Relaxed structures: PdPt4

A uniaxial stress strained PdPt4 along [010]. Positive strain is tensile. Indices refer to the conventional cell of the ordered crystal (C2/m). On the cubic axes of the simpler crystal in which Pt and Pd aren't told apart, [010] is of the type <110>. The atoms and the rest of the lattice relaxed, so that the only stress is the imposed one.

PdPt4 (C2/m), -1% uniaxial strain along [010], relaxed in r2SCAN (VASP):
{"group": "C2/m", "cell": {"a": 9.273, "b": 2.752, "c": 6.841, "beta": 119.42}, "sites": [["Pd", "2b", 0, 0.5, 0], ["Pt", "4i", 0.1016, 0, 0.4029], ["Pt", "4i", 0.1996, 0.5, 0.8024]]}

PdPt4 (C2/m), -1% uniaxial strain along [010], relaxed in PBEsol (VASP):
{"group": "C2/m", "cell": {"a": 9.191, "b": 2.735, "c": 6.785, "beta": 119.38}, "sites": [["Pd", "2b", 0, 0.5, 0], ["Pt", "4i", 0.1012, 0, 0.4022], ["Pt", "4i", 0.1999, 0.5, 0.8022]]}

PdPt4 (C2/m), -0.5% uniaxial strain along [010], relaxed in r2SCAN (VASP):
{"group": "C2/m", "cell": {"a": 9.26, "b": 2.766, "c": 6.829, "beta": 119.49}, "sites": [["Pd", "2b", 0, 0.5, 0], ["Pt", "4i", 0.1016, 0, 0.4029], ["Pt", "4i", 0.1997, 0.5, 0.8024]]}

PdPt4 (C2/m), -0.5% uniaxial strain along [010], relaxed in PBEsol (VASP):
{"group": "C2/m", "cell": {"a": 9.179, "b": 2.749, "c": 6.774, "beta": 119.46}, "sites": [["Pd", "2b", 0, 0.5, 0], ["Pt", "4i", 0.1012, 0, 0.4022], ["Pt", "4i", 0.1999, 0.5, 0.8022]]}

PdPt4 (C2/m), +0.5% uniaxial strain along [010], relaxed in r2SCAN (VASP):
{"group": "C2/m", "cell": {"a": 9.232, "b": 2.794, "c": 6.804, "beta": 119.63}, "sites": [["Pd", "2b", 0, 0.5, 0], ["Pt", "4i", 0.1015, 0, 0.403], ["Pt", "4i", 0.1998, 0.5, 0.8024]]}

PdPt4 (C2/m), +0.5% uniaxial strain along [010], relaxed in PBEsol (VASP):
{"group": "C2/m", "cell": {"a": 9.154, "b": 2.776, "c": 6.752, "beta": 119.63}, "sites": [["Pd", "2b", 0, 0.5, 0], ["Pt", "4i", 0.1012, 0, 0.4022], ["Pt", "4i", 0.2, 0.5, 0.8022]]}

PdPt4 (C2/m), +1% uniaxial strain along [010], relaxed in r2SCAN (VASP):
{"group": "C2/m", "cell": {"a": 9.218, "b": 2.808, "c": 6.791, "beta": 119.71}, "sites": [["Pd", "2b", 0, 0.5, 0], ["Pt", "4i", 0.1015, 0, 0.403], ["Pt", "4i", 0.1998, 0.5, 0.8024]]}

PdPt4 (C2/m), +1% uniaxial strain along [010], relaxed in PBEsol (VASP):
{"group": "C2/m", "cell": {"a": 9.142, "b": 2.79, "c": 6.741, "beta": 119.72}, "sites": [["Pd", "2b", 0, 0.5, 0], ["Pt", "4i", 0.1012, 0, 0.4022], ["Pt", "4i", 0.2, 0.5, 0.8022]]}

PdPt4 (C2/m), +1% uniaxial strain along [010], other dimensions held, relaxed in r2SCAN (VASP):
{"group": "C2/m", "cell": {"a": 9.246, "b": 2.808, "c": 6.817, "beta": 119.56}, "sites": [["Pd", "2b", 0, 0.5, 0], ["Pt", "4i", 0.1016, 0, 0.4032], ["Pt", "4i", 0.1997, 0.5, 0.8024]]}

PdPt4 (C2/m), +1% uniaxial strain along [010], other dimensions held, relaxed in PBEsol (VASP):
{"group": "C2/m", "cell": {"a": 9.166, "b": 2.79, "c": 6.763, "beta": 119.54}, "sites": [["Pd", "2b", 0, 0.5, 0], ["Pt", "4i", 0.1013, 0, 0.4024], ["Pt", "4i", 0.1999, 0.5, 0.8022]]}
